Trigonal SrCa3N2F2 from first principles

SrCa3N2F2 was modelled from Sr2NF (Fd-3m) by replacing 75% of the Sr by Ca in an ordered pattern.

Method
r2SCAN: meta-GGA DFT, gave the structure
HSE06: hybrid DFT, relaxed for itself
PBEsol: plane-wave DFT, relaxed for itself

Computing times, on virtual CPUs of a shared Intel Xeon server
Method | k-points | One run
r2SCAN | 4×4×4 | 95 s on 1 CPU
PBEsol | 4×4×4 | 77 s on 1 CPU
r2SCAN+D3(BJ)-ATM | 4×4×4 | 57 s on 1 CPU
DD-r2SCANH | 2×2×2 | 1.7 min on 1 CPU
HSE06 | 2×2×2 | 97 s on 1 CPU
One run is the wall time to compute the 16-atom cell from scratch, at fixed geometry with those k-points, plus any analysis of its bands, orbitals and charges, which differs between methods. One run of DD-r2SCANH leaves out the run for its permittivity. Semilocal runs correct the energies, forces and stresses of HSE06 for a coarse k-mesh, and a single run's time leaves them out.

The HSE06 k-mesh is coarse, which can put its gap about 0.05 eV off.

Structure
The crystal is trigonal (R-3m). Its primitive cell in POSCAR format:
SrCa3N2F2
1.0
0.0333 5.0578 5.0578
5.0911 0 5.0911
5.0911 5.0911 0
N F Ca Sr
4 4 6 2
Direct
0.625 0.625 0.625
0.125 0.625 0.625
0.625 0.625 0.125
0.625 0.125 0.625
0.125 0.125 0.125
0.625 0.125 0.125
0.125 0.125 0.625
0.125 0.625 0.125
0.8583 0.8632 0.8632
0.3917 0.3868 0.3868
0.8583 0.8632 0.4153
0.3917 0.3868 0.8347
0.3917 0.8347 0.3868
0.8583 0.4153 0.8632
0.8698 0.3767 0.3767
0.3802 0.8733 0.8733

Properties
Band gap (eV): r2SCAN gives 2.01, HSE06 gives 2.74, PBEsol gives 1.67
Formation energy (eV/atom): r2SCAN gives −2.192, HSE06 gives −1.997, PBEsol gives −2.043
Volume per atom (Å³): r2SCAN gives 16.33, HSE06 gives 16.47, PBEsol gives 16.03
Bulk modulus (GPa): HSE06 gives 69, PBEsol gives 70

In r2SCAN the gap is direct; the valence edge is mainly N p. The hybrid DD-r2SCANH in a DFT program disagrees on the band gap, giving 3.56 eV.

Stability
At 0 K, r2SCAN finds no imaginary vibration at the zone centre, though PBEsol finds a vibration that is very soft or unstable. Its r2SCAN energy of mixing from Sr2NF and Ca2NF in the Fd-3m structure is +23 meV/atom.